Pb2VReO6 (C2/m)

The starting structure is that of Pb2CoWO6 (C2/m), with Co replaced by V, and W replaced by Re.

Method
VASP relaxed the atoms and the lattice in PBE+U, with PBE PAW potentials (O, V_pv, Re, Pb_d), a 520 eV cutoff, Gaussian smearing of 0.05 eV, U = 3.25 eV on V d and 5×5×5 k-points along the computed cell's own vectors. r2SCAN was run once at that geometry, with no U, from the same starting spins. The spins are collinear and spin–orbit coupling is left out, so no moment has an orbital part. An atom's moment is the part within a sphere round it, so the atoms' moments needn't add up to the cell's. In a test, such moments on V to Ni lay typically 0.2 to 0.4 μB from measured ordered moments. In a test, a search of spin orders like the one below ended with antiparallel spins for three in four known antiferromagnets, and with parallel ones for seven in eight ferromagnets.

Computing times, on virtual CPUs of a shared server
Method | k-points | Work | Runs | Total CPU time
PBE+U (VASP) | 5×5×5 | 1 cell of 10 atoms, relaxed | 8 | 6.3 h
r2SCAN (VASP) | 5×5×5 | 1 cell of 10 atoms, fixed geometry | 1 | 52 min
A total includes any relaxation, mostly from another method's geometry, and further runs for band edges, spin states, other properties or references, whose cells and meshes can differ.

In a metal, r2SCAN tends to overstate moments. The PBE+U formation energy is against the pure elements, each relaxed by the same method but with no U on V. It includes the fitted corrections of Wang et al. (2021) that the Materials Project uses: −0.687 eV for each O and −1.700 eV for each V. In a test on known compounds, such values lay typically 0.05 eV per atom from measured enthalpies, and over 0.18 in one case of ten. It doesn't show whether the crystal is stable against other compounds.

Results
Net spin moment of the 10-atom cell: PBE+U gives 2.00 μB, r2SCAN gives 3.00 μB
Formation energy: PBE+U gives −1.879 eV/atom
Volume: PBE+U gives 13.12 Å³ per atom

In PBE+U the state given has antiparallel spins that don't cancel, and no gap or one of under 0.1 eV. Its spins started with sizes of 3 μB on V and 1 μB on Re. The crystal was first relaxed from a start with parallel spins, and two other patterns of signs were then tried at that geometry. The first state is the one given. The nearest other had antiparallel spins that cancel, and lay 15 meV per atom of Re or V above it. An order that wasn't tried may lie lower. The relaxation kept the symmetry of the atoms and their starting spins. Any distortions of under 0.02 Å were then averaged out. r2SCAN reached another spin state than PBE+U did.

Structure
The crystal is monoclinic, C2/m (No. 12), with a = 9.824 Å, b = 5.700 Å, c = 5.752 Å, β = 125.5°. These and the sites are of the conventional cell, and the computed one has 10 atoms.

Element | Site | Position | Spin moment in PBE+U (μB) | Spin moment in r2SCAN (μB)
O | 4i | 0.2615, 0, 0.2055 | −0.01 | 0.00
O | 8j | 0.0322, 0.2583, 0.2944 | 0.00 | 0.02
V | 2a | 0, 0, 0 | 2.39 | 2.14
Re | 2d | 0, 1/2, 1/2 | −0.49 | 0.49
Pb | 4i | 0.2485, 0, 0.7390 | −0.01 | 0.00